Relaxed structures: ZnZrN2

Biaxial strain was applied to ZnZrN2 in the (0001) plane. Positive strain is tensile. Indices refer to the conventional cell of the ordered crystal (P3m1). The atoms and the rest of the lattice relaxed, so that the only stress is the imposed one.

ZnZrN2 (P3m1), relaxed in SCAN (VASP):
{"group": "P3m1", "cell": {"a": 3.278, "c": 5.266}, "sites": [["N", "1a", 0, 0, 0.6328], ["N", "1c", "2/3", "1/3", 0.1886], ["Zn", "1a", 0, 0, 0.0011], ["Zr", "1b", "1/3", "2/3", 0.4477]]}

ZnZrN2 (P3m1), relaxed in LDA (SIESTA):
{"group": "P3m1", "cell": {"a": 3.244, "c": 5.198}, "sites": [["N", "1a", 0, 0, 0.6334], ["N", "1c", "2/3", "1/3", 0.188], ["Zn", "1a", 0, 0, 0.0018], ["Zr", "1b", "1/3", "2/3", 0.4469]]}

ZnZrN2 (P3m1), -1.5% biaxial strain in the (0001) plane, relaxed in r2SCAN (VASP):
{"group": "P3m1", "cell": {"a": 3.232, "c": 5.325}, "sites": [["N", "1a", 0, 0, 0.6352], ["N", "1c", "2/3", "1/3", 0.1894], ["Zn", "1a", 0, 0, 0.9987], ["Zr", "1b", "1/3", "2/3", 0.4469]]}

ZnZrN2 (P3m1), -1.5% biaxial strain in the (0001) plane, relaxed in PBEsol (Quantum ESPRESSO):
{"group": "P3m1", "cell": {"a": 3.212, "c": 5.284}, "sites": [["N", "1a", 0, 0, 0.6357], ["N", "1c", "2/3", "1/3", 0.1893], ["Zn", "1a", 0, 0, 0.9993], ["Zr", "1b", "1/3", "2/3", 0.4459]]}

ZnZrN2 (P3m1), -1.5% biaxial strain in the (0001) plane, relaxed in SCAN (VASP):
{"group": "P3m1", "cell": {"a": 3.229, "c": 5.307}, "sites": [["N", "1a", 0, 0, 0.6352], ["N", "1c", "2/3", "1/3", 0.1883], ["Zn", "1a", 0, 0, 0.9998], ["Zr", "1b", "1/3", "2/3", 0.4468]]}

ZnZrN2 (P3m1), -1.5% biaxial strain in the (0001) plane, relaxed in LDA (SIESTA):
{"group": "P3m1", "cell": {"a": 3.195, "c": 5.245}, "sites": [["N", "1a", 0, 0, 0.6361], ["N", "1c", "2/3", "1/3", 0.1878], ["Zn", "1a", 0, 0, 0.0002], ["Zr", "1b", "1/3", "2/3", 0.446]]}

ZnZrN2 (P3m1), +1.5% biaxial strain in the (0001) plane, relaxed in r2SCAN (VASP):
{"group": "P3m1", "cell": {"a": 3.33, "c": 5.242}, "sites": [["N", "1a", 0, 0, 0.6303], ["N", "1c", "2/3", "1/3", 0.1902], ["Zn", "1a", 0, 0, 0.001], ["Zr", "1b", "1/3", "2/3", 0.4486]]}

ZnZrN2 (P3m1), +1.5% biaxial strain in the (0001) plane, relaxed in PBEsol (Quantum ESPRESSO):
{"group": "P3m1", "cell": {"a": 3.31, "c": 5.196}, "sites": [["N", "1a", 0, 0, 0.6305], ["N", "1c", "2/3", "1/3", 0.1901], ["Zn", "1a", 0, 0, 0.002], ["Zr", "1b", "1/3", "2/3", 0.4475]]}

ZnZrN2 (P3m1), +1.5% biaxial strain in the (0001) plane, relaxed in SCAN (VASP):
{"group": "P3m1", "cell": {"a": 3.327, "c": 5.226}, "sites": [["N", "1a", 0, 0, 0.6304], ["N", "1c", "2/3", "1/3", 0.1893], ["Zn", "1a", 0, 0, 0.0019], ["Zr", "1b", "1/3", "2/3", 0.4486]]}

ZnZrN2 (P3m1), +1.5% biaxial strain in the (0001) plane, relaxed in LDA (SIESTA):
{"group": "P3m1", "cell": {"a": 3.292, "c": 5.152}, "sites": [["N", "1a", 0, 0, 0.6307], ["N", "1c", "2/3", "1/3", 0.1883], ["Zn", "1a", 0, 0, 0.0032], ["Zr", "1b", "1/3", "2/3", 0.4479]]}

ZnZrN2 (P3m1), +3% biaxial strain in the (0001) plane, relaxed in r2SCAN (VASP):
{"group": "P3m1", "cell": {"a": 3.379, "c": 5.201}, "sites": [["N", "1a", 0, 0, 0.6279], ["N", "1c", "2/3", "1/3", 0.1906], ["Zn", "1a", 0, 0, 0.0022], ["Zr", "1b", "1/3", "2/3", 0.4494]]}

ZnZrN2 (P3m1), +3% biaxial strain in the (0001) plane, relaxed in PBEsol (Quantum ESPRESSO):
{"group": "P3m1", "cell": {"a": 3.359, "c": 5.154}, "sites": [["N", "1a", 0, 0, 0.6279], ["N", "1c", "2/3", "1/3", 0.1906], ["Zn", "1a", 0, 0, 0.0032], ["Zr", "1b", "1/3", "2/3", 0.4484]]}

ZnZrN2 (P3m1), +3% biaxial strain in the (0001) plane, relaxed in SCAN (VASP):
{"group": "P3m1", "cell": {"a": 3.376, "c": 5.186}, "sites": [["N", "1a", 0, 0, 0.628], ["N", "1c", "2/3", "1/3", 0.1905], ["Zn", "1a", 0, 0, 0.0022], ["Zr", "1b", "1/3", "2/3", 0.4495]]}

ZnZrN2 (P3m1), +3% biaxial strain in the (0001) plane, relaxed in LDA (SIESTA):
{"group": "P3m1", "cell": {"a": 3.341, "c": 5.107}, "sites": [["N", "1a", 0, 0, 0.6281], ["N", "1c", "2/3", "1/3", 0.1888], ["Zn", "1a", 0, 0, 0.0044], ["Zr", "1b", "1/3", "2/3", 0.4488]]}

ZnZrN2 (P3m1), +3% biaxial strain in the (0001) plane, other dimensions held, relaxed in r2SCAN (VASP):
{"group": "P3m1", "cell": {"a": 3.379, "c": 5.283}, "sites": [["N", "1a", 0, 0, 0.6284], ["N", "1c", "2/3", "1/3", 0.1922], ["Zn", "1a", 0, 0, 0.0004], ["Zr", "1b", "1/3", "2/3", 0.4491]]}

ZnZrN2 (P3m1), +3% biaxial strain in the (0001) plane, other dimensions held, relaxed in PBEsol (Quantum ESPRESSO):
{"group": "P3m1", "cell": {"a": 3.359, "c": 5.239}, "sites": [["N", "1a", 0, 0, 0.6285], ["N", "1c", "2/3", "1/3", 0.1922], ["Zn", "1a", 0, 0, 0.0014], ["Zr", "1b", "1/3", "2/3", 0.448]]}

ZnZrN2 (P3m1), +3% biaxial strain in the (0001) plane, other dimensions held, relaxed in SCAN (VASP):
{"group": "P3m1", "cell": {"a": 3.376, "c": 5.266}, "sites": [["N", "1a", 0, 0, 0.6286], ["N", "1c", "2/3", "1/3", 0.1917], ["Zn", "1a", 0, 0, 0.0007], ["Zr", "1b", "1/3", "2/3", 0.4491]]}

ZnZrN2 (P3m1), +3% biaxial strain in the (0001) plane, other dimensions held, relaxed in LDA (SIESTA):
{"group": "P3m1", "cell": {"a": 3.341, "c": 5.198}, "sites": [["N", "1a", 0, 0, 0.6287], ["N", "1c", "2/3", "1/3", 0.1904], ["Zn", "1a", 0, 0, 0.0025], ["Zr", "1b", "1/3", "2/3", 0.4485]]}
